Relaxed structures: WMoN2

One point defect at a time was put into WMoN2: Mo vacancy (site 1 of 2); Mo vacancy (site 2 of 2). The perfect cell has 32 atoms. Its lattice was held, and the atoms relaxed.

A neutral Mo vacancy (site 1 of 2) in WMoN2 (P3m1), 32-atom cell, relaxed in PBE (VASP):
31
Lattice="5.738 0 0 -2.869 4.9692 0 0 0 11.4557" pbc="T T T"
N 2.882 1.664 1.32
N 0.004 1.665 1.388
N -1.426 4.14 1.388
N 1.427 4.137 1.482
Mo 0.066 0.038 2.819
W 2.826 0.06 2.824
W 1.465 2.418 2.824
W 4.23 2.442 2.957
N 0.011 3.319 4.176
N 4.322 0.829 4.273
N 2.879 3.328 4.273
N 1.433 0.827 4.362
Mo 1.397 2.593 5.674
Mo 0.076 4.883 5.674
W 2.766 4.91 5.675
N 2.84 1.64 7.01
N 0.014 1.647 7.079
N -1.436 4.157 7.079
N 1.426 4.136 7.199
W 4.221 2.437 8.423
Mo 0.067 0.039 8.514
W 2.809 0.08 8.511
W 1.474 2.392 8.511
N -0.001 3.312 9.851
N 4.309 0.835 9.956
N 2.877 3.314 9.956
N 1.424 0.822 10.065
Mo -1.35 2.533 11.42
Mo 1.388 2.574 11.391
Mo 0.054 4.884 11.391
W 2.776 4.916 11.384
